Relaxed structures: Sc2InSe

In Sc2InSe, every In atom was replaced by Al, Y, Tl or Bi. Each began in the structure of Sc2InSe, and the atoms and the lattice relaxed within its symmetry.

Sc2InSe (R3m), relaxed in MS1 (VASP):
{"group": "R3m", "cell": {"a": 3.652, "c": 23.633}, "sites": [["In", "3a", 0, 0, 0.5646], ["Sc", "3a", 0, 0, 0.8012], ["Sc", "3a", 0, 0, 0.9939], ["Se", "3a", 0, 0, 0.3965]]}

Sc2AlSe (R3m), unstable to distortion according to a learned potential, relaxed in PBEsol (VASP):
{"group": "R3m", "cell": {"a": 3.54, "c": 22.921}, "sites": [["Al", "3a", 0, 0, 0.4354], ["Sc", "3a", 0, 0, 0.0089], ["Sc", "3a", 0, 0, 0.196], ["Se", "3a", 0, 0, 0.6035]]}

Sc2AlSe (R3m), unstable to distortion according to a learned potential, relaxed in MS1 (VASP):
{"group": "R3m", "cell": {"a": 3.589, "c": 23.259}, "sites": [["Al", "3a", 0, 0, 0.4354], ["Sc", "3a", 0, 0, 0.0102], ["Sc", "3a", 0, 0, 0.1945], ["Se", "3a", 0, 0, 0.6037]]}

Sc2YSe (R3m), relaxed in PBEsol (VASP):
{"group": "R3m", "cell": {"a": 3.602, "c": 26.023}, "sites": [["Sc", "3a", 0, 0, 0.2058], ["Sc", "3a", 0, 0, 0.9995], ["Se", "3a", 0, 0, 0.6025], ["Y", "3a", 0, 0, 0.436]]}

Sc2YSe (R3m), relaxed in MS1 (VASP):
{"group": "R3m", "cell": {"a": 3.672, "c": 26.553}, "sites": [["Sc", "3a", 0, 0, 0.0001], ["Sc", "3a", 0, 0, 0.2055], ["Se", "3a", 0, 0, 0.6022], ["Y", "3a", 0, 0, 0.4359]]}

Sc2TlSe (R3m), relaxed in PBEsol (VASP):
{"group": "R3m", "cell": {"a": 3.627, "c": 23.206}, "sites": [["Sc", "3a", 0, 0, 0.7997], ["Sc", "3a", 0, 0, 0.9953], ["Se", "3a", 0, 0, 0.3966], ["Tl", "3a", 0, 0, 0.5646]]}

Sc2TlSe (R3m), relaxed in MS1 (VASP):
{"group": "R3m", "cell": {"a": 3.683, "c": 23.374}, "sites": [["Sc", "3a", 0, 0, 0.8013], ["Sc", "3a", 0, 0, 0.9939], ["Se", "3a", 0, 0, 0.3964], ["Tl", "3a", 0, 0, 0.5646]]}

Sc2BiSe (R3m), relaxed in PBEsol (VASP):
{"group": "R3m", "cell": {"a": 3.892, "c": 20.885}, "sites": [["Bi", "3a", 0, 0, 0.4348], ["Sc", "3a", 0, 0, 0.0085], ["Sc", "3a", 0, 0, 0.1958], ["Se", "3a", 0, 0, 0.6047]]}

Sc2BiSe (R3m), relaxed in MS1 (VASP):
{"group": "R3m", "cell": {"a": 3.957, "c": 21.052}, "sites": [["Bi", "3a", 0, 0, 0.4347], ["Sc", "3a", 0, 0, 0.0101], ["Sc", "3a", 0, 0, 0.1939], ["Se", "3a", 0, 0, 0.6051]]}

Sc2AlSe (R3m), held on the lattice of Sc2InSe, relaxed in r2SCAN (VASP):
{"group": "R3m", "cell": {"a": 3.652, "c": 23.535}, "sites": [["Al", "3a", 0, 0, 0.4355], ["Sc", "3a", 0, 0, 0.0093], ["Sc", "3a", 0, 0, 0.1953], ["Se", "3a", 0, 0, 0.6038]]}

Sc2AlSe (R3m), held on the lattice of Sc2InSe, relaxed in PBEsol (VASP):
{"group": "R3m", "cell": {"a": 3.601, "c": 23.354}, "sites": [["Al", "3a", 0, 0, 0.5646], ["Sc", "3a", 0, 0, 0.8033], ["Sc", "3a", 0, 0, 0.9918], ["Se", "3a", 0, 0, 0.3965]]}

Sc2AlSe (R3m), held on the lattice of Sc2InSe, relaxed in MS1 (VASP):
{"group": "R3m", "cell": {"a": 3.652, "c": 23.635}, "sites": [["Al", "3a", 0, 0, 0.5646], ["Sc", "3a", 0, 0, 0.8052], ["Sc", "3a", 0, 0, 0.9902], ["Se", "3a", 0, 0, 0.3962]]}
